Relaxed structures: La2O3

The crystal structure of La2O3 was changed from P-3m1 to P321 or P-62m. The composition was held, and the atoms and the lattice relaxed within each structure's symmetry.

La2O3 (P6/mmm), started as P321, relaxed in PBE (VASP):
{"group": "P6/mmm", "cell": {"a": 6.367, "c": 3.285}, "sites": [["La", "2d", "1/3", "2/3", 0.5], ["O", "3f", 0, 0.5, 0]]}
